Relaxed structures: MgZn8

In MgZn8, every Mg atom was replaced by Cd or Hg. Each began in the structure of MgZn8, and the atoms and the lattice relaxed within its symmetry.

MgZn8 (I4/mmm), relaxed in GAM (VASP):
{"group": "I4/mmm", "cell": {"a": 8.554, "c": 4.01}, "sites": [["Mg", "2a", 0, 0, 0], ["Zn", "8h", 0.1699, 0.1699, 0.5], ["Zn", "8i", 0, 0.3368, 0]]}

MgZn8 (I4/mmm), relaxed in r2SCAN+SOC (our DFT code):
{"group": "I4/mmm", "cell": {"a": 8.299, "c": 3.891}, "sites": [["Mg", "2a", 0, 0, 0], ["Zn", "8h", 0.1725, 0.1725, 0.5], ["Zn", "8i", 0, 0.3389, 0]]}

MgZn8 (I4/mmm), relaxed in LDA (CP2K):
{"group": "I4/mmm", "cell": {"a": 8.195, "c": 3.836}, "sites": [["Mg", "2a", 0, 0, 0], ["Zn", "8h", 0.1735, 0.1735, 0.5], ["Zn", "8i", 0, 0.3395, 0]]}

CdZn8 (I4/mmm), unstable to distortion according to a learned potential, relaxed in PBEsol (our DFT code):
{"group": "I4/mmm", "cell": {"a": 8.305, "c": 3.913}, "sites": [["Cd", "2a", 0, 0, 0], ["Zn", "8h", 0.1738, 0.1738, 0.5], ["Zn", "8i", 0, 0.3397, 0]]}

HgZn8 (I4/mmm), unstable to distortion according to a learned potential, relaxed in PBEsol (our DFT code):
{"group": "I4/mmm", "cell": {"a": 8.331, "c": 3.915}, "sites": [["Hg", "2a", 0, 0, 0], ["Zn", "8h", 0.1749, 0.1749, 0.5], ["Zn", "8i", 0, 0.3403, 0]]}

HgZn8 (I4/mmm), unstable to distortion according to a learned potential, relaxed in GAM (VASP):
{"group": "I4/mmm", "cell": {"a": 8.652, "c": 4.06}, "sites": [["Hg", "2a", 0, 0, 0], ["Zn", "8h", 0.1731, 0.1731, 0.5], ["Zn", "8i", 0, 0.339, 0]]}

HgZn8 (I4/mmm), unstable to distortion according to a learned potential, relaxed in r2SCAN+SOC (our DFT code):
{"group": "I4/mmm", "cell": {"a": 8.365, "c": 3.924}, "sites": [["Hg", "2a", 0, 0, 0], ["Zn", "8h", 0.1747, 0.1747, 0.5], ["Zn", "8i", 0, 0.3403, 0]]}

HgZn8 (I4/mmm), unstable to distortion according to a learned potential, relaxed in HSE06 (our DFT code):
{"group": "I4/mmm", "cell": {"a": 8.52, "c": 4.002}, "sites": [["Hg", "2a", 0, 0, 0], ["Zn", "8h", 0.1742, 0.1742, 0.5], ["Zn", "8i", 0, 0.3397, 0]]}

HgZn8 (I4/mmm), unstable to distortion according to a learned potential, relaxed in LDA (CP2K):
{"group": "I4/mmm", "cell": {"a": 8.237, "c": 3.872}, "sites": [["Hg", "2a", 0, 0, 0], ["Zn", "8h", 0.1754, 0.1754, 0.5], ["Zn", "8i", 0, 0.3406, 0]]}
